Relaxed structures: Mg6Pt5Ag

Films of Mg6Pt5Ag with (001) faces were cut to different thicknesses. Each has the bulk's composition, and bare surfaces. Indices refer to the conventional cell of the ordered crystal (P2/m). On the tetragonal axes of the simpler crystal in which Ag and Pt aren't told apart, (001) is of the type {101}. The in-plane lattice was held at the bulk's, and all atoms relaxed.

Mg6Pt5Ag (P2/m), relaxed in PBEsol:
{"group": "P2/m", "cell": {"a": 4.65, "b": 5.901, "c": 6.914, "beta": 98.07}, "sites": [["Ag", "1e", 0.5, 0.5, 0], ["Mg", "2i", 0, 0.2438, 0], ["Mg", "4o", 0.324, 0.2465, 0.6587], ["Pt", "1d", 0.5, 0, 0], ["Pt", "2m", 0.1718, 0, 0.3287], ["Pt", "2n", 0.1684, 0.5, 0.3278]]}

Mg6Pt5Ag (P2/m), relaxed in r2SCAN+D3(BJ):
{"group": "P2/m", "cell": {"a": 4.607, "b": 5.914, "c": 6.899, "beta": 99.14}, "sites": [["Ag", "1e", 0.5, 0.5, 0], ["Mg", "2i", 0, 0.2435, 0], ["Mg", "4o", 0.3236, 0.2465, 0.6584], ["Pt", "1d", 0.5, 0, 0], ["Pt", "2m", 0.1719, 0, 0.3289], ["Pt", "2n", 0.1687, 0.5, 0.3272]]}

The (001) surface of Mg6Pt5Ag (P2/m), 6.8 Å film, relaxed in r2SCAN:
12
Lattice="4.643 0 0 0 5.9506 0 0 0 17.6735" pbc="T T F"
Mg 3.296 1.458 6.42
Mg 3.296 4.493 6.42
Pt 0.975 0 6.659
Pt 0.975 2.975 6.688
Pt 3.295 0 8.837
Mg 0.973 1.442 8.837
Ag 3.295 2.975 8.837
Mg 0.973 4.509 8.837
Pt 0.972 0 11.014
Pt 0.972 2.975 10.986
Mg 3.293 1.458 11.253
Mg 3.293 4.493 11.253

The (001) surface of Mg6Pt5Ag (P2/m), 6.8 Å film, relaxed in PBEsol:
12
Lattice="4.6497 0 0 0 5.9011 0 0 0 17.6735" pbc="T T F"
Mg 3.303 1.449 6.418
Mg 3.303 4.452 6.418
Pt 0.978 0 6.663
Pt 0.978 2.951 6.684
Pt 3.3 0 8.837
Mg 0.975 1.436 8.837
Ag 3.3 2.951 8.837
Mg 0.975 4.465 8.837
Pt 0.972 0 11.011
Pt 0.972 2.951 10.99
Mg 3.296 1.449 11.256
Mg 3.296 4.452 11.256

The (001) surface of Mg6Pt5Ag (P2/m), 6.8 Å film, relaxed in r2SCAN+D3(BJ):
12
Lattice="4.6064 0 0 0 5.9138 0 0 0 17.6735" pbc="T T F"
Mg 3.27 1.45 6.411
Mg 3.27 4.463 6.411
Pt 0.967 0 6.662
Pt 0.967 2.957 6.689
Pt 3.269 0 8.837
Mg 0.966 1.434 8.837
Ag 3.269 2.957 8.837
Mg 0.966 4.48 8.837
Pt 0.965 0 11.012
Pt 0.965 2.957 10.985
Mg 3.268 1.45 11.262
Mg 3.268 4.463 11.262

The (001) surface of Mg6Pt5Ag (P2/m), 13.7 Å film, relaxed in r2SCAN:
24
Lattice="4.643 0 0 0 5.9506 0 0 0 24.5197" pbc="T T F"
Mg 3.388 1.462 6.383
Mg 3.388 4.489 6.383
Pt 1.074 0 6.691
Pt 1.047 2.975 6.705
Pt 3.177 0 8.817
Ag 3.19 2.975 8.78
Mg 0.834 1.449 8.855
Mg 0.834 4.502 8.855
Pt 0.489 0 11.115
Mg 2.806 1.471 11.143
Pt 0.495 2.975 11.096
Mg 2.806 4.48 11.143
Pt 2.431 0 13.404
Mg 0.114 1.471 13.377
Pt 2.426 2.975 13.423
Mg 0.114 4.48 13.377
Pt 4.387 0 15.702
Mg 2.086 1.449 15.665
Ag 4.373 2.975 15.74
Mg 2.086 4.502 15.665
Pt 1.846 0 17.829
Pt 1.873 2.975 17.814
Mg 4.175 1.462 18.136
Mg 4.175 4.489 18.136

The (001) surface of Mg6Pt5Ag (P2/m), 13.7 Å film, relaxed in PBEsol:
24
Lattice="4.6497 0 0 0 5.9011 0 0 0 24.5197" pbc="T T F"
Mg 3.446 1.453 6.384
Mg 3.446 4.448 6.384
Pt 1.131 0 6.71
Pt 1.103 2.951 6.718
Pt 3.21 0 8.813
Ag 3.221 2.951 8.778
Mg 0.859 1.442 8.873
Mg 0.859 4.459 8.873
Pt 0.508 0 11.128
Mg 2.832 1.46 11.132
Pt 0.512 2.951 11.115
Mg 2.832 4.441 11.132
Pt 2.417 0 13.392
Mg 0.092 1.46 13.388
Pt 2.412 2.951 13.404
Mg 0.092 4.441 13.388
Mg 2.066 1.442 15.647
Mg 2.066 4.459 15.647
Pt 4.364 0 15.706
Ag 4.353 2.951 15.741
Pt 1.793 0 17.81
Pt 1.822 2.951 17.801
Mg 4.128 1.453 18.135
Mg 4.128 4.448 18.135

The (001) surface of Mg6Pt5Ag (P2/m), 13.7 Å film, relaxed in r2SCAN+D3(BJ):
24
Lattice="4.6064 0 0 0 5.9138 0 0 0 24.5197" pbc="T T F"
Mg 3.271 1.454 6.397
Mg 3.271 4.46 6.397
Pt 0.974 0 6.717
Pt 0.954 2.957 6.73
Pt 3.104 0 8.832
Ag 3.116 2.957 8.795
Mg 0.782 1.442 8.882
Mg 0.782 4.472 8.882
Pt 0.477 0 11.129
Mg 2.777 1.463 11.142
Pt 0.479 2.957 11.111
Mg 2.777 4.451 11.142
Pt 2.421 0 13.391
Mg 0.12 1.463 13.377
Pt 2.418 2.957 13.408
Mg 0.12 4.451 13.377
Mg 2.115 1.442 15.638
Mg 2.115 4.472 15.638
Pt 4.4 0 15.688
Ag 4.387 2.957 15.725
Pt 1.923 0 17.803
Pt 1.943 2.957 17.79
Mg 4.232 1.454 18.123
Mg 4.232 4.46 18.123

The (001) surface of Mg6Pt5Ag (P2/m), 20.5 Å film, relaxed in r2SCAN:
36
Lattice="4.643 0 0 0 5.9506 0 0 0 31.3659" pbc="T T F"
Mg 3.164 1.46 6.38
Mg 3.164 4.491 6.38
Pt 0.851 0 6.662
Pt 0.828 2.975 6.677
Pt 3.03 0 8.826
Mg 0.693 1.449 8.828
Ag 3.039 2.975 8.787
Mg 0.693 4.502 8.828
Pt 0.376 0 11.091
Pt 0.385 2.975 11.073
Mg 2.684 1.468 11.151
Mg 2.684 4.483 11.151
Mg 0.049 1.468 13.337
Mg 0.049 4.482 13.337
Pt 2.368 0 13.433
Pt 2.353 2.975 13.443
Pt 4.268 0 15.683
Mg 1.947 1.448 15.683
Ag 4.268 2.975 15.683
Mg 1.947 4.503 15.683
Pt 1.525 0 17.933
Pt 1.541 2.975 17.923
Mg 3.844 1.468 18.029
Mg 3.844 4.482 18.029
Mg 1.209 1.468 20.215
Mg 1.209 4.483 20.215
Pt 3.518 0 20.275
Pt 3.509 2.975 20.293
Pt 0.864 0 22.54
Mg 3.201 1.449 22.538
Mg 3.201 4.502 22.538
Ag 0.855 2.975 22.579
Pt 3.043 0 24.704
Pt 3.066 2.975 24.689
Mg 0.729 1.46 24.985
Mg 0.729 4.491 24.985

The (001) surface of Mg6Pt5Ag (P2/m), 20.5 Å film, relaxed in PBEsol:
36
Lattice="4.6497 0 0 0 5.9011 0 0 0 31.3659" pbc="T T F"
Mg 3.375 1.451 6.386
Mg 3.375 4.45 6.386
Pt 1.06 0 6.689
Pt 1.031 2.951 6.699
Pt 3.172 0 8.829
Ag 3.18 2.951 8.794
Mg 0.826 1.442 8.852
Mg 0.826 4.459 8.852
Pt 0.466 0 11.108
Mg 2.782 1.457 11.149
Pt 0.477 2.951 11.098
Mg 2.782 4.444 11.149
Pt 2.401 0 13.431
Mg 0.078 1.457 13.352
Pt 2.387 2.951 13.438
Mg 0.078 4.444 13.352
Pt 4.274 0 15.683
Mg 1.95 1.44 15.683
Ag 4.274 2.951 15.683
Mg 1.95 4.461 15.683
Pt 1.499 0 17.934
Pt 1.512 2.951 17.928
Mg 3.821 1.457 18.014
Mg 3.821 4.444 18.014
Mg 1.118 1.457 20.216
Mg 1.118 4.444 20.216
Pt 3.433 0 20.258
Pt 3.423 2.951 20.268
Pt 0.727 0 22.537
Mg 3.074 1.442 22.514
Mg 3.074 4.459 22.514
Ag 0.719 2.951 22.572
Pt 2.839 0 24.677
Pt 2.868 2.951 24.667
Mg 0.525 1.451 24.98
Mg 0.525 4.45 24.98

The (001) surface of Mg6Pt5Ag (P2/m), 20.5 Å film, relaxed in r2SCAN+D3(BJ):
36
Lattice="4.6064 0 0 0 5.9138 0 0 0 31.3659" pbc="T T F"
Mg 3.132 1.452 6.418
Mg 3.132 4.462 6.418
Pt 0.837 0 6.716
Pt 0.814 2.957 6.73
Ag 3.005 2.957 8.828
Pt 2.997 0 8.866
Mg 0.678 1.442 8.879
Mg 0.678 4.472 8.879
Pt 0.373 0 11.129
Pt 0.38 2.957 11.113
Mg 2.665 1.46 11.176
Mg 2.665 4.454 11.176
Pt 2.341 0 13.444
Mg 0.04 1.46 13.36
Mg 0.04 4.454 13.36
Pt 2.328 2.957 13.454
Pt 4.235 0 15.683
Mg 1.931 1.441 15.683
Ag 4.235 2.957 15.683
Mg 1.931 4.473 15.683
Pt 1.522 0 17.922
Pt 1.535 2.957 17.912
Mg 3.823 1.46 18.006
Mg 3.823 4.454 18.006
Pt 3.49 0 20.237
Mg 1.198 1.46 20.19
Mg 1.198 4.454 20.19
Pt 3.483 2.957 20.253
Pt 0.866 0 22.5
Mg 3.185 1.442 22.487
Ag 0.858 2.957 22.538
Mg 3.185 4.472 22.487
Pt 3.049 2.957 24.636
Pt 3.026 0 24.65
Mg 0.731 1.452 24.948
Mg 0.731 4.462 24.948
